Computed properties of Ca2SnPbAsP (Pm)

Ca2SnPbAsP was derived from Ca2Sn2AsP (P4mm) by making a 2 + 2 superlattice of Sn and Pb (100) planes.

How was it computed?
The DFT code relaxed the cell in r2SCAN, with the DFT code's soft PAW datasets, plane waves to 500 eV, Gaussian smearing of 0.1 eV. A copy was also relaxed with PBEsol and the machine-learned potential PET-OMAD-S.

Computing times, on virtual CPUs of a shared AMD EPYC server
Method | k-points | One run
r2SCAN | 8×4×4 | 3.9 min on 1 CPU
PBEsol | 8×4×4 | 2.1 min on 1 CPU
PET-OMAD-S | n/a | under 1 s on 1 CPU
One run is the wall time to compute the 12-atom cell from scratch, at fixed geometry with those k-points, plus any analysis of its bands, orbitals and charges, which differs between methods.

The formation energy's elemental references include orthorhombic P. The density of states is a broadened average over interpolated bands, and can be 20% or more from the value at the Fermi level itself. The k-mesh alone can make changes of about 3% in the density of states, so its trend here is hardly resolved.

Where are the atoms?
The crystal is monoclinic (Pm). Its primitive cell in POSCAR format:
Ca2SnPbAsP
1.0
-4.2655 0 0
0 -0.0025 -8.4851
0 -9.0493 -0.0026
P Ca As Pb Sn
2 4 2 2 2
Direct
0.5 0.749 0.9975
0.5 0.2506 0.992
0 0.9987 0.0043
0 0.5008 0.0049
0.5 0.751 0.3145
0.5 0.2497 0.3134
0 0.0009 0.3286
0 0.4998 0.335
0 0.0117 0.6199
0.5 0.7391 0.7141
0 0.4858 0.6173
0.5 0.263 0.7187

What is known of its stability?
At 0 K, PBEsol finds no imaginary vibration at the zone centre.

What does the calculation predict?
Property | Method and value
Formation energy (eV/atom) | r2SCAN gives −0.838, PBEsol gives −0.710, PET-OMAD-S gives −0.704
Volume per atom (Å³) | r2SCAN gives 27.29, PBEsol gives 26.45, PET-OMAD-S gives 26.56
Bulk modulus (GPa) | r2SCAN gives 46, PBEsol gives 46, PET-OMAD-S gives 44
Density of states within 0.4 eV of E_F (states/eV per atom) | r2SCAN gives 0.22, PBEsol gives 0.23
Shear modulus (GPa) | r2SCAN gives 27, PBEsol gives 25, PET-OMAD-S gives 23

It has no band gap in r2SCAN.